Relaxed structures: LiFeP

In LiFeP, one P atom in 8 was replaced by Cl or Se. All runs used one cell of 24 atoms, in which the atoms and the lattice relaxed.

Cl substituting for P in LiFeP (P4/nmm), 1 in 8, relaxed in PBEsol (GPAW):
{"group": "I4mm", "cell": {"a": 7.347, "c": 11.649}, "sites": [["Cl", "2a", 0, 0, 0.3969], ["Fe", "8d", 0, 0.2482, 0.4974], ["Fe", "8d", 0, 0.2524, 0.0024], ["Li", "2a", 0, 0, 0.1688], ["Li", "2a", 0, 0, 0.6739], ["Li", "4b", 0, 0.5, 0.1729], ["Li", "8c", 0.2332, 0.2332, 0.8264], ["P", "2a", 0, 0, 0.9013], ["P", "4b", 0, 0.5, 0.3951], ["P", "8c", 0.2489, 0.2489, 0.6046]]}

Se substituting for P in LiFeP (P4/nmm), 1 in 8, relaxed in PBEsol (GPAW):
{"group": "I4mm", "cell": {"a": 7.36, "c": 11.725}, "sites": [["Fe", "8d", 0, 0.2512, 0.5001], ["Fe", "8d", 0, 0.2513, 0.0021], ["Li", "2a", 0, 0, 0.1653], ["Li", "2a", 0, 0, 0.6734], ["Li", "4b", 0, 0.5, 0.1742], ["Li", "8c", 0.2389, 0.2389, 0.8274], ["P", "2a", 0, 0, 0.9003], ["P", "4b", 0, 0.5, 0.3968], ["P", "8c", 0.2491, 0.2491, 0.6041], ["Se", "2a", 0, 0, 0.384]]}
